Relaxed structures: TaWS3Se

In TaWS3Se, one S atom in 12 (site 6 of 6) was replaced by Cl, Sb or Te. All runs used one cell of 24 atoms, in which the atoms and the lattice relaxed.

TaWS3Se (Pm), relaxed in HSE06+D3(BJ):
{"group": "Pm", "cell": {"a": 5.61, "b": 3.233, "c": 11.928, "beta": 90.22}, "sites": [["S", "1a", 0.1582, 0, 0.117], ["S", "1a", 0.1611, 0, 0.3772], ["S", "1a", 0.8406, 0, 0.8878], ["S", "1b", 0.3335, 0.5, 0.8827], ["S", "1b", 0.6677, 0.5, 0.12], ["S", "1b", 0.6688, 0.5, 0.3745], ["Se", "1a", 0.8374, 0, 0.6124], ["Se", "1b", 0.3325, 0.5, 0.6176], ["Ta", "1b", 0.3257, 0.5, 0.2469], ["Ta", "1b", 0.6788, 0.5, 0.7588], ["W", "1a", 0.1623, 0, 0.7575], ["W", "1a", 0.8336, 0, 0.2475]]}

Cl substituting for S (site 6 of 6) in TaWS3Se (Pm), 1 in 12, relaxed in r2SCAN+D3(BJ):
24
Lattice="0 -6.5507 0 -5.6851 -3.2753 -0.0024 -0.0045 -3.2753 -12.4454" pbc="T T T"
S -4.761 -9.826 -11.004
S -1.875 -8.164 -10.922
S -4.756 -6.551 -10.933
S -1.875 -4.937 -10.922
Ta -3.828 -8.241 -9.436
W -0.888 -6.551 -9.418
Ta -3.828 -4.861 -9.436
W -0.964 -3.275 -9.423
Se -4.749 -9.826 -7.661
Se -1.883 -8.174 -7.743
Se -4.76 -6.551 -7.735
Se -1.883 -4.927 -7.743
S -3.809 -8.2 -4.627
S -0.927 -6.551 -4.58
S -3.809 -4.901 -4.627
S -0.939 -3.275 -4.647
W -4.712 -9.826 -3.091
Ta -1.906 -8.216 -3.096
W -4.743 -6.551 -3.101
Ta -1.906 -4.885 -3.096
S -3.814 -8.183 -1.561
S -3.814 -4.918 -1.561
Cl -0.925 -6.551 -1.471
S -0.919 -3.275 -1.54

Cl substituting for S (site 6 of 6) in TaWS3Se (Pm), 1 in 12, relaxed in rVV10:
24
Lattice="0 -6.6395 0 -5.7654 -3.3198 -0.0048 -0.0097 -3.3198 -12.521" pbc="T T T"
S -4.832 -9.959 -11.058
S -1.903 -8.295 -11.016
S -4.827 -6.64 -11.046
S -1.903 -4.984 -11.016
Ta -3.873 -8.308 -9.505
W -0.943 -6.64 -9.485
Ta -3.873 -4.971 -9.505
W -0.954 -3.32 -9.486
Se -1.914 -8.297 -7.767
Se -1.914 -4.982 -7.767
Se -4.825 -9.959 -7.731
Se -4.825 -6.64 -7.744
S -3.864 -8.311 -4.669
S -3.864 -4.968 -4.669
S -0.955 -3.32 -4.687
S -0.942 -6.64 -4.615
W -4.778 -9.959 -3.108
Ta -1.938 -8.331 -3.112
W -4.813 -6.64 -3.118
Ta -1.938 -4.948 -3.112
S -3.871 -8.294 -1.552
S -3.871 -4.985 -1.552
Cl -0.943 -6.64 -1.458
S -0.936 -3.32 -1.531

Cl substituting for S (site 6 of 6) in TaWS3Se (Pm), 1 in 12, relaxed in HSE06+D3(BJ):
24
Lattice="0 -6.4503 0 -5.5984 -3.2252 -0.0029 -0.0056 -3.2252 -11.9677" pbc="T T T"
S -4.689 -9.675 -10.654
S -1.848 -8.031 -10.555
S -4.687 -6.45 -10.567
S -1.848 -4.87 -10.555
Ta -3.78 -8.126 -9.068
Ta -3.78 -4.775 -9.068
W -0.959 -3.225 -9.056
W -0.862 -6.45 -9.05
Se -1.855 -8.044 -7.379
Se -4.696 -6.45 -7.373
Se -1.855 -4.857 -7.379
Se -4.675 -9.675 -7.282
S -3.751 -8.073 -4.512
S -0.911 -6.45 -4.48
S -3.751 -4.828 -4.512
S -0.921 -3.225 -4.534
W -4.644 -9.675 -2.979
Ta -1.874 -8.087 -2.983
W -4.67 -6.45 -2.987
Ta -1.874 -4.813 -2.983
S -3.756 -8.058 -1.448
Cl -0.906 -6.45 -1.372
S -3.756 -4.843 -1.448
S -0.902 -3.225 -1.424

Sb substituting for S (site 6 of 6) in TaWS3Se (Pm), 1 in 12, relaxed in r2SCAN+D3(BJ):
24
Lattice="0 -6.5317 0 -5.6885 -3.2659 -0.0023 -0.0051 -3.2659 -12.6351" pbc="T T T"
S -4.771 -9.798 -11.066
S -4.788 -6.532 -11.105
S -1.882 -8.188 -11.034
S -1.882 -4.876 -11.034
Ta -3.837 -8.125 -9.552
Ta -3.837 -4.938 -9.552
W -0.963 -6.532 -9.544
W -0.911 -3.266 -9.518
Se -1.897 -8.17 -7.85
Se -1.897 -4.893 -7.85
Se -4.775 -9.798 -7.841
Se -4.763 -6.532 -7.779
S -0.909 -6.532 -4.774
S -3.801 -8.186 -4.731
S -3.801 -4.878 -4.731
S -0.937 -3.266 -4.742
W -4.771 -9.798 -3.207
Ta -1.873 -8.113 -3.23
W -4.729 -6.532 -3.209
Ta -1.873 -4.951 -3.23
S -3.809 -8.158 -1.684
S -3.809 -4.906 -1.684
S -0.905 -3.266 -1.667
Sb -0.902 -6.532 -1.031

Sb substituting for S (site 6 of 6) in TaWS3Se (Pm), 1 in 12, relaxed in rVV10:
24
Lattice="0 -6.6242 0 -5.7628 -3.3121 0.0002 0.0004 -3.3121 -12.7919" pbc="T T T"
S -4.831 -9.936 -11.218
S -1.902 -8.287 -11.174
S -4.84 -6.624 -11.206
S -1.902 -4.961 -11.174
Ta -3.871 -8.276 -9.662
W -0.953 -6.624 -9.652
Ta -3.871 -4.972 -9.662
W -0.95 -3.312 -9.629
Se -4.827 -9.936 -7.897
Se -1.915 -8.278 -7.919
Se -4.822 -6.624 -7.882
Se -1.915 -4.971 -7.919
S -0.923 -6.624 -4.852
S -3.851 -8.301 -4.807
S -3.851 -4.948 -4.807
S -0.953 -3.312 -4.822
W -4.834 -9.936 -3.26
Ta -1.897 -8.231 -3.283
W -4.793 -6.624 -3.259
Ta -1.897 -5.018 -3.283
S -3.859 -8.272 -1.709
S -3.859 -4.976 -1.709
S -0.918 -3.312 -1.694
Sb -0.917 -6.624 -1.021

Sb substituting for S (site 6 of 6) in TaWS3Se (Pm), 1 in 12, relaxed in HSE06+D3(BJ):
24
Lattice="0 -6.3962 0 -5.5917 -3.1981 -0.0153 -0.034 -3.1981 -12.1763" pbc="T T T"
S -4.717 -6.396 -10.788
S -4.691 -9.594 -10.747
S -1.851 -8.024 -10.696
S -1.851 -4.768 -10.696
Ta -3.785 -7.95 -9.215
W -0.951 -6.396 -9.204
Ta -3.785 -4.843 -9.215
W -0.892 -3.198 -9.167
Se -4.709 -9.594 -7.503
Se -1.877 -8.001 -7.508
Se -1.877 -4.791 -7.508
Se -4.691 -6.396 -7.427
S -0.912 -6.396 -4.681
S -3.758 -8.015 -4.638
S -3.758 -4.777 -4.638
S -0.939 -3.198 -4.641
W -4.7 -9.594 -3.108
Ta -1.877 -7.944 -3.126
W -4.667 -6.396 -3.104
Ta -1.877 -4.848 -3.126
S -3.767 -7.986 -1.567
S -3.767 -4.806 -1.567
S -0.914 -3.198 -1.524
Sb -0.895 -6.396 -0.905

Te substituting for S (site 6 of 6) in TaWS3Se (Pm), 1 in 12, relaxed in r2SCAN+D3(BJ):
24
Lattice="0 -6.6019 0 -5.7254 -3.301 -0.0003 0.0001 -3.301 -12.6135" pbc="T T T"
S -4.803 -9.903 -11.083
S -1.894 -8.229 -10.996
S -4.8 -6.602 -11.003
S -1.894 -4.975 -10.996
Ta -3.863 -8.305 -9.522
W -0.904 -6.602 -9.504
Ta -3.863 -4.899 -9.522
W -0.981 -3.301 -9.506
Se -4.792 -9.903 -7.756
Se -1.903 -8.237 -7.833
Se -4.804 -6.602 -7.825
Se -1.903 -4.967 -7.833
S -0.917 -3.301 -4.788
S -3.837 -8.224 -4.726
S -3.837 -4.98 -4.726
S -0.919 -6.602 -4.644
W -4.7 -9.903 -3.2
Ta -1.89 -8.328 -3.208
W -4.818 -6.602 -3.208
Ta -1.89 -4.876 -3.208
S -3.828 -8.229 -1.69
S -3.828 -4.975 -1.69
S -0.925 -3.301 -1.623
Te -0.911 -6.602 -1.277

Te substituting for S (site 6 of 6) in TaWS3Se (Pm), 1 in 12, relaxed in rVV10:
24
Lattice="0 -6.694 0 -5.8068 -3.347 -0.0002 0.0003 -3.347 -12.7112" pbc="T T T"
S -4.869 -10.041 -11.161
S -1.919 -8.356 -11.097
S -4.865 -6.694 -11.113
S -1.919 -5.032 -11.097
Ta -3.907 -8.395 -9.599
W -0.937 -6.694 -9.582
Ta -3.907 -4.993 -9.599
W -0.974 -3.347 -9.579
Se -1.928 -8.359 -7.869
Se -4.862 -6.694 -7.853
Se -1.928 -5.029 -7.869
Se -4.86 -10.041 -7.818
S -3.895 -8.344 -4.78
S -3.895 -5.044 -4.78
S -0.932 -3.347 -4.828
S -0.937 -6.694 -4.697
W -4.775 -10.041 -3.227
Ta -1.928 -8.432 -3.236
W -4.876 -6.694 -3.235
Ta -1.928 -4.956 -3.236
S -3.884 -8.349 -1.69
S -3.884 -5.039 -1.69
S -0.939 -3.347 -1.638
Te -0.932 -6.694 -1.264

Te substituting for S (site 6 of 6) in TaWS3Se (Pm), 1 in 12, relaxed in HSE06+D3(BJ):
24
Lattice="0 -6.5035 0 -5.633 -3.2517 -0.001 -0.0015 -3.2517 -12.1195" pbc="T T T"
S -4.727 -9.755 -10.734
S -1.869 -8.098 -10.628
S -4.726 -6.503 -10.636
S -1.869 -4.909 -10.628
Ta -3.814 -8.191 -9.153
Ta -3.814 -4.816 -9.153
W -0.88 -6.503 -9.136
W -0.975 -3.252 -9.136
Se -1.876 -8.108 -7.469
Se -4.736 -6.503 -7.46
Se -1.876 -4.899 -7.469
Se -4.716 -9.755 -7.375
S -0.901 -3.252 -4.673
S -3.771 -8.093 -4.592
S -3.771 -4.914 -4.592
S -0.9 -6.503 -4.535
W -4.622 -9.755 -3.076
Ta -1.844 -8.21 -3.081
W -4.756 -6.503 -3.077
Ta -1.844 -4.797 -3.081
S -3.764 -8.102 -1.562
S -3.764 -4.905 -1.562
S -0.915 -3.252 -1.474
Te -0.889 -6.503 -1.167
